Relaxed structures: MgZn2O3

In MgZn2O3, one Zn atom in 12 (site 2 of 4) was replaced by Al, Fe or Ga. All runs used one cell of 36 atoms, in which the atoms and the lattice relaxed.

MgZn2O3 (P3m1), relaxed in PBEsol (Quantum ESPRESSO):
{"group": "P3m1", "cell": {"a": 3.252, "c": 15.472}, "sites": [["Mg", "1a", 0, 0, 0.1643], ["Mg", "1a", 0, 0, 0.8317], ["O", "1a", 0, 0, 0.2926], ["O", "1a", 0, 0, 0.6282], ["O", "1a", 0, 0, 0.9599], ["O", "1c", "2/3", "1/3", 0.1278], ["O", "1c", "2/3", "1/3", 0.4609], ["O", "1c", "2/3", "1/3", 0.7952], ["Zn", "1a", 0, 0, 0.4998], ["Zn", "1c", "2/3", "1/3", 0.0002], ["Zn", "1c", "2/3", "1/3", 0.3327], ["Zn", "1c", "2/3", "1/3", 0.6674]]}

Al substituting for Zn (site 2 of 4) in MgZn2O3 (P3m1), 1 in 12, relaxed in PBEsol (Quantum ESPRESSO):
{"group": "P31m", "cell": {"a": 5.633, "c": 15.487}, "sites": [["Al", "1a", 0, 0, 0.4995], ["Mg", "1a", 0, 0, 0.1652], ["Mg", "1a", 0, 0, 0.8377], ["Mg", "2b", "1/3", "2/3", 0.1682], ["Mg", "2b", "1/3", "2/3", 0.8346], ["O", "1a", 0, 0, 0.0378], ["O", "1a", 0, 0, 0.3834], ["O", "1a", 0, 0, 0.7086], ["O", "2b", "1/3", "2/3", 0.0405], ["O", "2b", "1/3", "2/3", 0.374], ["O", "2b", "1/3", "2/3", 0.7042], ["O", "3c", 0, 0.3049, 0.5363], ["O", "3c", 0, 0.3306, 0.2064], ["O", "3c", 0, 0.3351, 0.8706], ["Zn", "2b", "1/3", "2/3", 0.5007], ["Zn", "3c", 0, 0.3304, 0.669], ["Zn", "3c", 0, 0.3339, 0.3326], ["Zn", "3c", 0, 0.3354, 0.9989]]}

Fe substituting for Zn (site 2 of 4) in MgZn2O3 (P3m1), 1 in 12, spin-polarized, relaxed in PBEsol (Quantum ESPRESSO):
{"group": "P31m", "cell": {"a": 5.638, "c": 15.506}, "sites": [["Fe", "1a", 0, 0, 0.5002], ["Mg", "1a", 0, 0, 0.1671], ["Mg", "1a", 0, 0, 0.8363], ["Mg", "2b", "1/3", "2/3", 0.1677], ["Mg", "2b", "1/3", "2/3", 0.8359], ["O", "1a", 0, 0, 0.0394], ["O", "1a", 0, 0, 0.3744], ["O", "1a", 0, 0, 0.7077], ["O", "2b", "1/3", "2/3", 0.0399], ["O", "2b", "1/3", "2/3", 0.3723], ["O", "2b", "1/3", "2/3", 0.7072], ["O", "3c", 0, 0.329, 0.5392], ["O", "3c", 0, 0.3327, 0.2049], ["O", "3c", 0, 0.3336, 0.8719], ["Zn", "2b", "1/3", "2/3", 0.4997], ["Zn", "3c", 0, 0.3332, 0.6687], ["Zn", "3c", 0, 0.3337, 0.9994], ["Zn", "3c", 0, 0.3344, 0.3318]]}

Ga substituting for Zn (site 2 of 4) in MgZn2O3 (P3m1), 1 in 12, relaxed in PBEsol (Quantum ESPRESSO):
{"group": "P31m", "cell": {"a": 5.642, "c": 15.527}, "sites": [["Ga", "1a", 0, 0, 0.4997], ["Mg", "1a", 0, 0, 0.1657], ["Mg", "1a", 0, 0, 0.8373], ["Mg", "2b", "1/3", "2/3", 0.1673], ["Mg", "2b", "1/3", "2/3", 0.8358], ["O", "1a", 0, 0, 0.0385], ["O", "1a", 0, 0, 0.3781], ["O", "1a", 0, 0, 0.7084], ["O", "2b", "1/3", "2/3", 0.0399], ["O", "2b", "1/3", "2/3", 0.3729], ["O", "2b", "1/3", "2/3", 0.7065], ["O", "3c", 0, 0.3182, 0.5384], ["O", "3c", 0, 0.3317, 0.2052], ["O", "3c", 0, 0.3342, 0.8713], ["Zn", "2b", "1/3", "2/3", 0.4996], ["Zn", "3c", 0, 0.3322, 0.6702], ["Zn", "3c", 0, 0.3344, 0.9991], ["Zn", "3c", 0, 0.3359, 0.3313]]}
